Monoclinic ScAlNb2O8 from first principles

This crystal was built from ScNbO4 (P2/c) by replacing 50% of the Sc by Al in an ordered pattern.

How was it computed?
r2SCAN: meta-GGA DFT (VASP), gave the structure
HSE06: hybrid DFT (VASP), at the r2SCAN geometry

Computing times, on virtual CPUs of a shared Intel Xeon server
Method | k-points | One run
r2SCAN (VASP) | 5×4×5 | 4.1 min on 1 CPU
revTPSS (VASP) | 5×4×5 | 6.6 min on 1 CPU
DD-r2SCANH (VASP) | 3×3×3 | 4.4 min on 12 CPUs
HSE06 (VASP) | 3×3×3 | 3.9 min on 12 CPUs
HSE06+BSE (VASP) | 5×4×5 | 8.2 min on 16 CPUs
One run is the wall time to compute the 12-atom cell from scratch, at fixed geometry with those k-points, plus any analysis of its bands, orbitals and charges, which differs between methods. One run of DD-r2SCANH (VASP) leaves out the run for its permittivity. The time of a method with +BSE in its name includes its semilocal bands and screening, but not the run whose gap it borrows.

The thermal expansion is from quasi-harmonic theory to first order, for the perfect crystal. Against 74 measured crystals, r2SCAN's mean coefficient was typically 10% off, and one time in ten 30% or more. PBEsol's was no worse, at 9% and 21%. The phonons were computed in supercells, with k-meshes of their own.

Where are the atoms?
The crystal is monoclinic (P2). Its primitive cell in extended XYZ format, in Å:
12
Lattice="4.6683 0 0.0458 0 5.5946 0 -0.0273 0 4.9868" pbc="T T T"
O 1.05 0.697 0.341
O 3.558 5.018 4.528
O 3.605 0.697 2.198
O 1.07 5.018 2.998
O 1.202 2.126 2.888
O 3.301 3.389 2.152
O 3.425 2.126 4.638
O 1.353 3.389 0.387
Al -0.021 0.933 3.74
Sc -0.007 4.639 1.247
Nb 2.314 3.802 3.763
Nb 2.327 1.733 1.27

What does the calculation predict?
Method | Band gap (eV) | Formation energy (eV/atom) | Volume per atom (Å³) | Mean linear thermal expansion coefficient at 300 K (10⁻⁶/K)
r2SCAN | 3.63 | −3.253 | 10.85 | 4.75
HSE06 | 4.72 | n/a | n/a | n/a

In r2SCAN the gap is indirect; the valence edge is mainly O p; the conduction edge is mainly Nb d. MN12-L in the program VASP has no result, as it failed a test of convergence. Excitons were added by the Bethe-Salpeter equation (HSE06+BSE, in VASP), on PBEsol bands moved rigidly to the gap of HSE06. In tests, such excitons' binding energies lay up to 35% above those of published calculations. The ions are held still. In a polar crystal their screening weakens the real binding, at times severalfold if it is well under 1 eV. The equation's k-mesh and limited bands can put its refractive index 5% off, or 10% near the absorption edge. HSE06's gap is often 1 to 3 eV too narrow in a wide-gap crystal, and about 1 eV in a thin film, which puts the excitons too low by as much, and an index up to 15% too high. In HSE06+BSE, the lowest direct exciton's binding energy is 0.71 eV, the lowest bright exciton's energy is 4.21 eV and the mean refractive index at 589 nm is 2.34. The binding energy counts from the smallest direct gap, and that exciton is bright.

What is known of its stability?
At 0 K, r2SCAN finds no imaginary vibration at the zone centre. Its r2SCAN energy of mixing from ScNbO4 and AlNbO4 in the P2/c structure is +23 meV/atom.